W3PtS5Se3 (P3m1)

W3PtS5Se3 was modelled from W3ReS5Se3 (P3m1; itself made from WS2 by substitution) by replacing Re by Pt.

How was it computed?
Structure relaxed by r2SCAN+D3(BJ) in the program VASP.

Computing times, on virtual CPUs of a shared Intel Xeon server
Method | k-points | One run
r2SCAN+D3(BJ) (VASP) | 12×12×1 | not given
r2SCAN+D3(BJ) (GPAW) | 12×12×1 | 8.8 min on 8 CPUs
r2SCAN (VASP) | 12×12×1 | not given
One run is the wall time to compute the 12-atom cell from scratch, at fixed geometry with those k-points, plus any analysis of its bands, orbitals and charges, which differs between methods.

The formation energy's elemental references include the S8 molecule. The density of states is a broadened average over interpolated bands, and can be 20% or more from the value at the Fermi level itself.

Where are the atoms?
The crystal is trigonal (P3m1). Its primitive cell in extended XYZ format, in Å:
12
Lattice="-1.6217 2.8088 0 -1.6217 -2.8088 0 0 0 25.1591" pbc="T T T"
S -1.622 0.936 7.628
S 0 0 1.636
S 0 0 4.709
S -1.622 0.936 23.737
S 0 0 17.384
Se -1.622 0.936 10.882
Se -1.622 0.936 20.518
Se 0 0 14.163
W -1.622 0.936 3.174
W -1.622 0.936 15.86
W 0 0 22.214
Pt 0 0 9.049

What does the calculation predict?
Property | r2SCAN+D3(BJ)
Formation energy (eV/atom) | −0.584
Volume per atom (Å³) | 19.10
Density of states within 0.4 eV of E_F (states/eV per atom) | 0.22

It has no band gap in r2SCAN+D3(BJ), and the states at the Fermi level are mainly Pt d and S p. The tight-binding model GFN1-xTB disagrees on the volume per atom, giving 17.33 Å³.